Relaxed structures: Ir2CuZn5

One point defect at a time was put into Ir2CuZn5: Ir-on-Cu antisite; Zn vacancy (next to 4 Ir and 8 Zn); Cu-on-Zn antisite (next to 4 Ir and 8 Zn). The perfect cell has 32 atoms. Its lattice was held, and the atoms relaxed.

Ir2CuZn5 (I4/mmm), relaxed in r2SCAN+SOC:
{"group": "I4/mmm", "cell": {"a": 5.342, "c": 7.461}, "sites": [["Cu", "2a", 0, 0, 0], ["Ir", "4c", 0, 0.5, 0], ["Zn", "2b", 0, 0, 0.5], ["Zn", "8f", 0.25, 0.25, 0.25]]}

A neutral Ir-on-Cu antisite in Ir2CuZn5 (I4/mmm), 32-atom cell, relaxed in r2SCAN:
{"group": "I4/mmm", "cell": {"a": 7.553, "c": 14.912}, "sites": [["Cu", "2b", 0, 0, 0.5], ["Cu", "4d", 0, 0.5, 0.25], ["Ir", "2a", 0, 0, 0], ["Ir", "8f", 0.25, 0.25, 0.25], ["Ir", "8h", 0.2394, 0.2394, 0.5], ["Zn", "4c", 0, 0.5, 0], ["Zn", "4e", 0, 0, 0.2473], ["Zn", "16n", 0, 0.2492, 0.1224], ["Zn", "16n", 0, 0.2513, 0.373]]}

A neutral Ir-on-Cu antisite in Ir2CuZn5 (I4/mmm), 32-atom cell, relaxed in PBEsol:
{"group": "I4/mmm", "cell": {"a": 7.518, "c": 14.872}, "sites": [["Cu", "2b", 0, 0, 0.5], ["Cu", "4d", 0, 0.5, 0.25], ["Ir", "2a", 0, 0, 0], ["Ir", "8f", 0.25, 0.25, 0.25], ["Ir", "8h", 0.2401, 0.2401, 0.5], ["Zn", "4c", 0, 0.5, 0], ["Zn", "4e", 0, 0, 0.2474], ["Zn", "16n", 0, 0.2496, 0.1227], ["Zn", "16n", 0, 0.2511, 0.3731]]}

A neutral Ir-on-Cu antisite in Ir2CuZn5 (I4/mmm), 32-atom cell, relaxed in r2SCAN+SOC:
{"group": "I4/mmm", "cell": {"a": 7.555, "c": 14.921}, "sites": [["Cu", "2b", 0, 0, 0.5], ["Cu", "4d", 0, 0.5, 0.25], ["Ir", "2a", 0, 0, 0], ["Ir", "8f", 0.25, 0.25, 0.25], ["Ir", "8h", 0.2399, 0.2399, 0.5], ["Zn", "4c", 0, 0.5, 0], ["Zn", "4e", 0, 0, 0.2475], ["Zn", "16n", 0, 0.2494, 0.1226], ["Zn", "16n", 0, 0.2512, 0.3731]]}

A neutral Zn vacancy (next to 4 Ir and 8 Zn) in Ir2CuZn5 (I4/mmm), 32-atom cell, relaxed in r2SCAN:
{"group": "I4/mmm", "cell": {"a": 7.553, "c": 14.912}, "sites": [["Cu", "4c", 0, 0.5, 0], ["Cu", "4e", 0, 0, 0.2469], ["Ir", "8f", 0.25, 0.25, 0.25], ["Ir", "8h", 0.2431, 0.2431, 0.5], ["Zn", "2b", 0, 0, 0.5], ["Zn", "4d", 0, 0.5, 0.25], ["Zn", "16n", 0, 0.2437, 0.1188], ["Zn", "16n", 0, 0.251, 0.3734]]}

A neutral Zn vacancy (next to 4 Ir and 8 Zn) in Ir2CuZn5 (I4/mmm), 32-atom cell, relaxed in PBEsol:
{"group": "I4/mmm", "cell": {"a": 7.518, "c": 14.872}, "sites": [["Cu", "4c", 0, 0.5, 0], ["Cu", "4e", 0, 0, 0.2474], ["Ir", "8f", 0.25, 0.25, 0.25], ["Ir", "8h", 0.2437, 0.2437, 0.5], ["Zn", "2b", 0, 0, 0.5], ["Zn", "4d", 0, 0.5, 0.25], ["Zn", "16n", 0, 0.2434, 0.1191], ["Zn", "16n", 0, 0.2511, 0.3735]]}

A neutral Zn vacancy (next to 4 Ir and 8 Zn) in Ir2CuZn5 (I4/mmm), 32-atom cell, relaxed in r2SCAN+SOC:
{"group": "I4/mmm", "cell": {"a": 7.555, "c": 14.921}, "sites": [["Cu", "4c", 0, 0.5, 0], ["Cu", "4e", 0, 0, 0.2469], ["Ir", "8f", 0.25, 0.25, 0.25], ["Ir", "8h", 0.2431, 0.2431, 0.5], ["Zn", "2b", 0, 0, 0.5], ["Zn", "4d", 0, 0.5, 0.25], ["Zn", "16n", 0, 0.2435, 0.1188], ["Zn", "16n", 0, 0.2509, 0.3734]]}

A neutral Cu-on-Zn antisite (next to 4 Ir and 8 Zn) in Ir2CuZn5 (I4/mmm), 32-atom cell, relaxed in r2SCAN:
{"group": "I4/mmm", "cell": {"a": 7.553, "c": 14.912}, "sites": [["Cu", "2a", 0, 0, 0], ["Cu", "4c", 0, 0.5, 0], ["Cu", "4e", 0, 0, 0.2494], ["Ir", "8f", 0.25, 0.25, 0.25], ["Ir", "8h", 0.2469, 0.2469, 0.5], ["Zn", "2b", 0, 0, 0.5], ["Zn", "4d", 0, 0.5, 0.25], ["Zn", "16n", 0, 0.2467, 0.1226], ["Zn", "16n", 0, 0.2508, 0.3744]]}

A neutral Cu-on-Zn antisite (next to 4 Ir and 8 Zn) in Ir2CuZn5 (I4/mmm), 32-atom cell, relaxed in PBEsol:
{"group": "I4/mmm", "cell": {"a": 7.518, "c": 14.872}, "sites": [["Cu", "2a", 0, 0, 0], ["Cu", "4c", 0, 0.5, 0], ["Cu", "4e", 0, 0, 0.2495], ["Ir", "8f", 0.25, 0.25, 0.25], ["Ir", "8h", 0.2472, 0.2472, 0.5], ["Zn", "2b", 0, 0, 0.5], ["Zn", "4d", 0, 0.5, 0.25], ["Zn", "16n", 0, 0.2467, 0.1227], ["Zn", "16n", 0, 0.2508, 0.3745]]}

A neutral Cu-on-Zn antisite (next to 4 Ir and 8 Zn) in Ir2CuZn5 (I4/mmm), 32-atom cell, relaxed in r2SCAN+SOC:
{"group": "I4/mmm", "cell": {"a": 7.555, "c": 14.921}, "sites": [["Cu", "2a", 0, 0, 0], ["Cu", "4c", 0, 0.5, 0], ["Cu", "4e", 0, 0, 0.2494], ["Ir", "8f", 0.25, 0.25, 0.25], ["Ir", "8h", 0.2469, 0.2469, 0.5], ["Zn", "2b", 0, 0, 0.5], ["Zn", "4d", 0, 0.5, 0.25], ["Zn", "16n", 0, 0.2467, 0.1226], ["Zn", "16n", 0, 0.2508, 0.3744]]}
